Computed properties of PbHg2S3 (Cc)

This crystal was derived from CdHg2S3 (Cc) by replacing Cd by Pb.

Method
VASP relaxed the cell in r2SCAN, with PBE PAW potentials (S, Hg, Pb_d), a 450 eV cutoff, Gaussian smearing of 0.02 eV. That geometry also served for the hybrid HSE06 (VASP).

Computing times, on virtual CPUs of a shared Intel Xeon server
Method | k-points | One run
r2SCAN (VASP) | 4×4×4 | not given
MS2 (GPAW) | 4×4×4 | 7.6 min on 8 CPUs
r2SCAN0 (VASP) | 3×3×2 | not given
HSE06 (VASP) | 3×3×2 | not given
One run is the wall time to compute the 12-atom cell from scratch, at fixed geometry with those k-points, plus any analysis of its bands, orbitals and charges, which differs between methods.

The cell's proportions changed by 23% as it relaxed. Spin-orbit coupling is left out of the properties listed below, though the crystal holds Hg and Pb. The formation energy's elemental references include the S8 molecule. Optical values are for the mean permittivity over polarisations, from direct transitions, broadened by 0.1 eV or more, and lack excitons, local fields and phonons. They have a k-mesh of their own (6×6×6), which can leave them a few per cent off. For HSE06 they come from the transitions of r2SCAN, all moved by the difference between the direct gaps, which can jump by a few tenths of an eV where that gap changes its k-point or its bands. The onset of absorption is not the band gap. In tests on known crystals, it was typically 23% too low in PBEsol and 8% too low in r2SCAN, but 9% too high with the hybrid HSE06.

Structure
The crystal is monoclinic (Cc). Its primitive cell in extended XYZ format, in Å:
12
Lattice="3.4432 -7.2816 0.1116 3.4432 7.2816 0.1116 -2.0979 0 6.5394" pbc="T T T"
S 2.433 -3.979 5.948
S 3.482 3.979 2.678
S 3.404 -1.523 2.623
S 2.355 1.523 5.892
S -0.055 1.176 2.586
S -1.104 -1.176 5.855
Pb 1.601 -1.333 6.451
Pb 2.65 1.333 3.181
Hg 1.3 -6.171 6.64
Hg 2.349 6.171 3.37
Hg 2.465 -3.782 3.389
Hg 3.514 3.782 0.119

Properties
Method | Band gap (eV) | Formation energy (eV/atom) | Volume per atom (Å³) | Onset of strong absorption (10 per μm), in eV
r2SCAN | 1.23 | −0.273 | 27.61 | 1.80
HSE06 | 1.76 | n/a | n/a | 2.31

In r2SCAN the gap is indirect; the valence edge is mainly S p; the conduction edge is mainly Hg s and S p. r2SCAN0 typically makes a semiconductor's gap 0.7 eV too wide. The hybrid r2SCAN0 in the program VASP disagrees on the band gap, giving 2.55 eV. LDA in the program GPAW disagrees on the volume per atom, giving 25.09 Å³. GAM in the program VASP has no result, as it relaxes the crystal to another structure. Local-orbital PBEsol+D3(BJ) in the program SIESTA has no result, as its relaxation didn't settle in 14 steps.